Tetragonal TaNb2Mn3 from first principles

This crystal was built from TaNb2Mn3 (P4/mmm) by rearranging the Nb and Ta atoms into a pattern of space group I4/mmm.

How was it computed?
VASP relaxed the cell in r2SCAN, with PBE PAW potentials (Mn_pv, Nb_sv, Ta_pv), a 500 eV cutoff, Gaussian smearing of 0.1 eV. A copy was also relaxed with PBEsol (GPAW) and the machine-learned potential MACE-MPA-0.

Computing times, on virtual CPUs of a shared AMD EPYC server
Method | k-points | One run
r2SCAN (VASP) | 8×8×8 | not given
r2SCAN (GPAW) | 8×8×8 | 25 min on 8 CPUs
PBEsol (GPAW) | 8×8×8 | 6.2 min on 8 CPUs
MS-PBEl (VASP) | 8×8×8 | not given
MACE-MPA-0 | n/a | under 1 s on 1 CPU
One run is the wall time to compute the 12-atom cell from scratch, at fixed geometry with those k-points, plus any analysis of its bands, orbitals and charges, which differs between methods.

The properties listed below are for a state with no moment on Mn. The formation energy's elemental references include antiferromagnetic fcc Mn. The density of states is a broadened average over interpolated bands, and can be 20% or more from the value at the Fermi level itself. The k-mesh alone can make changes of about 3% in the density of states, so its trend here is hardly resolved.

What does the calculation predict?
Method | Formation energy (eV/atom) | Volume per atom (Å³) | Bulk modulus (GPa) | Density of states within 0.4 eV of E_F (states/eV per atom)
r2SCAN | −0.037 | 14.17 | n/a | 0.32
PBEsol | −0.197 | 13.90 | n/a | 0.46
MACE-MPA-0 | −0.209 | 14.41 | 254 | n/a

It has no band gap in r2SCAN.

What is known of its stability?
At 0 K, MACE-MPA-0 finds no imaginary vibration in a supercell of 48 atoms.

Where are the atoms?
The crystal is tetragonal (I4/mmm). Its primitive cell in POSCAR format:
TaNb2Mn3
1.0
-3.049 3.049 0
-3.049 -3.049 0
3.049 0 9.1488
Mn Nb Ta
6 4 2
Direct
0.2501 0.7501 0.5001
0.7501 0.2501 0.5001
0.0833 0.5833 0.1665
0.5833 0.0833 0.1665
0.4167 0.9167 0.8333
0.9167 0.4167 0.8333
0.1667 0.1667 0.3333
0.6667 0.6667 0.3333
0.3335 0.3335 0.667
0.9998 0.9998 0.9996
0.8332 0.8332 0.6664
0.5002 0.5002 0.0003